Relaxed structures: NbRuNiCu

In NbRuNiCu, every Ni atom was replaced by Pd or Pt. Each began in the structure of NbRuNiCu, and the atoms and the lattice relaxed within its symmetry.

NbRuNiCu (Pmmm), relaxed in PBEsol (VASP):
{"group": "Pmmm", "cell": {"a": 3.511, "b": 3.746, "c": 3.957}, "sites": [["Cu", "1g", 0, 0.5, 0.5], ["Nb", "1a", 0, 0, 0], ["Ni", "1d", 0.5, 0, 0.5], ["Ru", "1f", 0.5, 0.5, 0]]}

NbRuNiCu (Pmmm), relaxed in vdW-DF2 (VASP):
{"group": "Pmmm", "cell": {"a": 3.626, "b": 3.892, "c": 4.126}, "sites": [["Cu", "1g", 0, 0.5, 0.5], ["Nb", "1a", 0, 0, 0], ["Ni", "1d", 0.5, 0, 0.5], ["Ru", "1f", 0.5, 0.5, 0]]}

NbRuNiCu (Pmmm), relaxed in LDA (Quantum ESPRESSO):
{"group": "Pmmm", "cell": {"a": 3.492, "b": 3.712, "c": 3.911}, "sites": [["Cu", "1g", 0, 0.5, 0.5], ["Nb", "1a", 0, 0, 0], ["Ni", "1d", 0.5, 0, 0.5], ["Ru", "1f", 0.5, 0.5, 0]]}

NbRuPdCu (Pmmm), relaxed in PBEsol (VASP):
{"group": "Pmmm", "cell": {"a": 3.583, "b": 3.773, "c": 4.148}, "sites": [["Cu", "1g", 0, 0.5, 0.5], ["Nb", "1a", 0, 0, 0], ["Pd", "1d", 0.5, 0, 0.5], ["Ru", "1f", 0.5, 0.5, 0]]}

NbRuPdCu (Pmmm), relaxed in vdW-DF2 (VASP):
{"group": "Pmmm", "cell": {"a": 3.694, "b": 3.922, "c": 4.357}, "sites": [["Cu", "1g", 0, 0.5, 0.5], ["Nb", "1a", 0, 0, 0], ["Pd", "1d", 0.5, 0, 0.5], ["Ru", "1f", 0.5, 0.5, 0]]}

NbRuPdCu (Pmmm), relaxed in LDA (Quantum ESPRESSO):
{"group": "Pmmm", "cell": {"a": 3.564, "b": 3.737, "c": 4.111}, "sites": [["Cu", "1g", 0, 0.5, 0.5], ["Nb", "1a", 0, 0, 0], ["Pd", "1d", 0.5, 0, 0.5], ["Ru", "1f", 0.5, 0.5, 0]]}

NbRuPtCu (Pmmm), relaxed in vdW-DF2 (VASP):
{"group": "Pmmm", "cell": {"a": 3.721, "b": 3.968, "c": 4.307}, "sites": [["Cu", "1g", 0, 0.5, 0.5], ["Nb", "1a", 0, 0, 0], ["Pt", "1d", 0.5, 0, 0.5], ["Ru", "1f", 0.5, 0.5, 0]]}

NbRuPtCu (Pmmm), relaxed in LDA (Quantum ESPRESSO):
{"group": "Pmmm", "cell": {"a": 3.591, "b": 3.769, "c": 4.088}, "sites": [["Cu", "1g", 0, 0.5, 0.5], ["Nb", "1a", 0, 0, 0], ["Pt", "1d", 0.5, 0, 0.5], ["Ru", "1f", 0.5, 0.5, 0]]}

NbRuPtCu (Pmmm), relaxed in r2SCAN (VASP):
{"group": "Pmmm", "cell": {"a": 3.61, "b": 3.84, "c": 4.16}, "sites": [["Cu", "1g", 0, 0.5, 0.5], ["Nb", "1a", 0, 0, 0], ["Pt", "1d", 0.5, 0, 0.5], ["Ru", "1f", 0.5, 0.5, 0]]}

NbRuPdCu (Pmmm), held on the lattice of NbRuNiCu, relaxed in PBEsol (VASP):
{"group": "Pmmm", "cell": {"a": 3.511, "b": 3.746, "c": 3.957}, "sites": [["Cu", "1g", 0, 0.5, 0.5], ["Nb", "1a", 0, 0, 0], ["Pd", "1d", 0.5, 0, 0.5], ["Ru", "1f", 0.5, 0.5, 0]]}

NbRuPdCu (Pmmm), held on the lattice of NbRuNiCu, relaxed in vdW-DF2 (VASP):
{"group": "Pmmm", "cell": {"a": 3.626, "b": 3.892, "c": 4.125}, "sites": [["Cu", "1g", 0, 0.5, 0.5], ["Nb", "1a", 0, 0, 0], ["Pd", "1d", 0.5, 0, 0.5], ["Ru", "1f", 0.5, 0.5, 0]]}

NbRuPdCu (Pmmm), held on the lattice of NbRuNiCu, relaxed in LDA (Quantum ESPRESSO):
{"group": "Pmmm", "cell": {"a": 3.492, "b": 3.712, "c": 3.911}, "sites": [["Cu", "1g", 0, 0.5, 0.5], ["Nb", "1a", 0, 0, 0], ["Pd", "1d", 0.5, 0, 0.5], ["Ru", "1f", 0.5, 0.5, 0]]}

NbRuPdCu (Pmmm), held on the lattice of NbRuNiCu, relaxed in r2SCAN (VASP):
{"group": "Pmmm", "cell": {"a": 3.514, "b": 3.772, "c": 3.99}, "sites": [["Cu", "1g", 0, 0.5, 0.5], ["Nb", "1a", 0, 0, 0], ["Pd", "1d", 0.5, 0, 0.5], ["Ru", "1f", 0.5, 0.5, 0]]}
